Hf2SiGeO8 (Cm)

Hf2SiGeO8 was derived from SnSiO4 (Ima2; itself made from SiO2 by substitution) by replacing Sn by Hf, then replacing 50% of the Si by Ge in an ordered pattern.

VASP relaxed the cell in PBE, with PBE PAW potentials (O, Si, Ge_d, Hf_pv), a 520 eV cutoff, Gaussian smearing of 0.02 eV. That geometry also served for the hybrid PBE0@PBE (GPAW). A copy was also relaxed with the machine-learned potential MACE-MPA-0+D3(BJ).

Computing times, on virtual CPUs of a shared server
Method | k-points | One run
PBE (VASP) | 5×5×5 | not given
r2SCAN (VASP) | 5×5×5 | not given
PBE0@PBE (GPAW) | 3×3×3 | 6.7 min on 6 CPUs
MACE-MPA-0+D3(BJ) | n/a | under 1 s on 1 CPU
One run is the wall time to compute the 12-atom cell from scratch, at fixed geometry with those k-points, plus any analysis of its bands, orbitals and charges, which differs between methods.

A machine-learned potential finds that this structure, once disturbed, distorts and gains at least 5 meV per atom.

data_Hf2SiGeO8
_symmetry_space_group_name_H-M 'Cm'
_symmetry_Int_Tables_number 8
_cell_length_a 14.814
_cell_length_b 5.743
_cell_length_c 10.28
_cell_angle_alpha 90
_cell_angle_beta 133.42
_cell_angle_gamma 90
loop_
_atom_site_label
_atom_site_fract_x
_atom_site_fract_y
_atom_site_fract_z
O1 0.2398 0 0.366
O2 0.7335 0 0.5948
O3 0.0452 0.2605 0.2999
O4 0.4695 0.2499 0.7195
O5 0.9894 0 0.0217
O6 0.5067 0 0.4762
Ge1 0.0819 0 0.2525
Si1 0.5843 0 0.4172
Hf1 0.9145 0 0.7751
Hf2 0.4204 0 0.5575

At 0 K, MACE-MPA-0+D3(BJ) finds it unstable, with imaginary vibration at the zone centre (down to 86i cm⁻¹).

Property | Method and value
Band gap (eV) | PBE gives 4.31, PBE0@PBE gives 6.81
Formation energy (eV/atom) | PBE gives −2.731, MACE-MPA-0+D3(BJ) gives −2.819
Volume per atom (Å³) | PBE gives 26.47, MACE-MPA-0+D3(BJ) gives 25.89
Harmonic-mean electron mass (m_e) | PBE gives 0.758

In PBE the gap is direct; the valence edge is mainly O p.